Relaxed structures: MnFePd3Ni3

In MnFePd3Ni3, every Pd atom was replaced by Cu, Ir or Pt. Each began in the structure of MnFePd3Ni3, and the atoms and the lattice relaxed within its symmetry.

MnFeCu3Ni3 (P-4m2), held on the lattice of MnFePd3Ni3, spin-polarized, relaxed in PBEsol (VASP):
{"group": "P-4m2", "cell": {"a": 3.673, "c": 7.42}, "sites": [["Cu", "1b", 0.5, 0.5, 0], ["Cu", "2g", 0, 0.5, 0.2486], ["Fe", "1a", 0, 0, 0], ["Mn", "1d", 0, 0, 0.5], ["Ni", "1c", 0.5, 0.5, 0.5], ["Ni", "2g", 0, 0.5, 0.7569]]}
